Relaxed structures: TlBiSSe

In TlBiSSe, one Tl atom in 7 was replaced by Cd, Pt or Pb. All runs used one cell of 28 atoms, in which the atoms and the lattice relaxed.

TlBiSSe (R3m), relaxed in r2SCAN (VASP):
{"group": "R3m", "cell": {"a": 4.197, "c": 22.581}, "sites": [["Bi", "3a", 0, 0, 0.0032], ["S", "3a", 0, 0, 0.7384], ["Se", "3a", 0, 0, 0.2627], ["Tl", "3a", 0, 0, 0.4957]]}

TlBiSSe (R3m), relaxed in PBEsol (VASP):
{"group": "R3m", "cell": {"a": 4.161, "c": 21.957}, "sites": [["Bi", "3a", 0, 0, 0.0035], ["S", "3a", 0, 0, 0.7399], ["Se", "3a", 0, 0, 0.2604], ["Tl", "3a", 0, 0, 0.4963]]}

Cd substituting for Tl in TlBiSSe (R3m), 1 in 7, relaxed in r2SCAN (VASP):
{"group": "R3", "cell": {"a": 11.338, "c": 21.349}, "sites": [["Bi", "3a", 0, 0, 0.1465], ["Bi", "9b", 0.0584, 0.2355, 0.8087], ["Bi", "9b", 0.1521, 0.7186, 0.1498], ["Cd", "3a", 0, 0, 0.6383], ["S", "3a", 0, 0, 0.879], ["S", "9b", 0.0298, 0.207, 0.5582], ["S", "9b", 0.1387, 0.7179, 0.8809], ["Se", "3a", 0, 0, 0.4051], ["Se", "9b", 0.0527, 0.2423, 0.0729], ["Se", "9b", 0.1543, 0.7048, 0.3957], ["Tl", "9b", 0.0446, 0.2327, 0.3053], ["Tl", "9b", 0.1479, 0.7165, 0.639]]}

Cd substituting for Tl in TlBiSSe (R3m), 1 in 7, relaxed in PBEsol (VASP):
{"group": "R3", "cell": {"a": 11.146, "c": 20.984}, "sites": [["Bi", "3a", 0, 0, 0.8534], ["Bi", "9b", 0.0485, 0.8133, 0.5188], ["Bi", "9b", 0.1492, 0.4301, 0.8555], ["Cd", "3a", 0, 0, 0.3624], ["S", "3a", 0, 0, 0.1172], ["S", "9b", 0.0498, 0.8079, 0.7835], ["S", "9b", 0.1555, 0.4549, 0.1095], ["Se", "3a", 0, 0, 0.598], ["Se", "9b", 0.0393, 0.8203, 0.27], ["Se", "9b", 0.1433, 0.426, 0.597], ["Tl", "9b", 0.0502, 0.8127, 0.028], ["Tl", "9b", 0.1446, 0.4306, 0.3607]]}

Pt substituting for Tl in TlBiSSe (R3m), 1 in 7, relaxed in r2SCAN (VASP):
28
Lattice="-1.8376 6.0363 -7.2394 -4.0254 -5.0236 -7.3032 -6.4292 1.2441 7.5465" pbc="T T T"
S -6.086 1.596 -9.342
Bi -4.125 2.323 -7.469
Bi -8.114 2.286 -7.287
Bi -5.962 -1.401 -7.073
Se -1.97 3.59 -5.799
Se -8.137 -0.093 -5.603
Se -10.162 3.347 -5.596
Se -6.121 3.473 -5.602
Se -5.643 -3.571 -5.275
Se -3.968 -0.581 -5.077
Pt -4.098 -2.573 -3.55
Tl -1.948 1.244 -3.524
Tl -8.081 -2.491 -3.399
Tl -6.116 1.148 -3.385
Tl -4.093 4.754 -3.371
Tl -10.421 1.099 -3.303
Tl -8.4 4.772 -3.288
S -2.654 -1.616 -1.922
S -6.312 6.047 -1.423
S -8.382 2.34 -1.288
S -4.045 2.379 -1.319
S -10.33 -1.242 -1.219
S -6.292 -1.054 -1.225
Bi -10.373 -3.724 0.149
Bi -4.25 -0.081 0.083
Bi -6.245 3.626 0.155
Bi -8.375 -0.007 0.307
Se -6.129 1.25 1.877

Pt substituting for Tl in TlBiSSe (R3m), 1 in 7, relaxed in PBEsol (VASP):
28
Lattice="-1.867 5.989 -7.051 -4.0094 -4.9394 -7.0962 -6.3358 1.226 7.2932" pbc="T T T"
S -6.06 1.593 -9.092
Bi -4.106 2.284 -7.212
Bi -8.093 2.311 -7.106
Bi -5.949 -1.314 -6.947
Se -1.994 3.575 -5.581
Se -8.095 -0.062 -5.411
Se -10.161 3.388 -5.427
Se -6.099 3.488 -5.398
Se -5.647 -3.496 -5.148
Se -3.967 -0.533 -4.949
Pt -4.06 -2.533 -3.461
Tl -1.949 1.229 -3.427
Tl -8.048 -2.432 -3.316
Tl -10.322 1.112 -3.268
Tl -6.079 1.16 -3.306
Tl -8.312 4.737 -3.26
Tl -4.067 4.731 -3.323
S -2.6 -1.595 -1.866
S -6.233 5.991 -1.46
S -4.022 2.374 -1.356
S -10.247 -1.224 -1.302
S -6.194 -1.07 -1.276
S -8.301 2.353 -1.344
Bi -4.162 -0.069 0.075
Bi -6.183 3.599 0.107
Bi -8.277 -0.002 0.238
Se -6.101 1.238 1.828
Bi -6.303 1.268 7.173

Pb substituting for Tl in TlBiSSe (R3m), 1 in 7, relaxed in r2SCAN (VASP):
{"group": "R3", "cell": {"a": 11.122, "c": 22.468}, "sites": [["Bi", "3a", 0, 0, 0.146], ["Bi", "9b", 0.055, 0.2375, 0.8112], ["Bi", "9b", 0.1467, 0.7176, 0.1469], ["Pb", "3a", 0, 0, 0.6328], ["S", "3a", 0, 0, 0.8802], ["S", "9b", 0.0398, 0.2226, 0.5528], ["S", "9b", 0.1423, 0.7156, 0.881], ["Se", "3a", 0, 0, 0.4061], ["Se", "9b", 0.0485, 0.2396, 0.0725], ["Se", "9b", 0.1454, 0.7097, 0.4033], ["Tl", "9b", 0.0461, 0.2348, 0.3051], ["Tl", "9b", 0.1447, 0.7134, 0.6388]]}

Pb substituting for Tl in TlBiSSe (R3m), 1 in 7, relaxed in PBEsol (VASP):
{"group": "R3", "cell": {"a": 11.01, "c": 21.857}, "sites": [["Bi", "3a", 0, 0, 0.8538], ["Bi", "9b", 0.05, 0.8119, 0.52], ["Bi", "9b", 0.1466, 0.4288, 0.8544], ["Pb", "3a", 0, 0, 0.363], ["S", "3a", 0, 0, 0.1176], ["S", "9b", 0.0485, 0.8091, 0.7839], ["S", "9b", 0.1486, 0.4403, 0.1136], ["Se", "3a", 0, 0, 0.5966], ["Se", "9b", 0.0435, 0.8126, 0.2655], ["Se", "9b", 0.1421, 0.4275, 0.5968], ["Tl", "9b", 0.0467, 0.8109, 0.0277], ["Tl", "9b", 0.1448, 0.4314, 0.361]]}
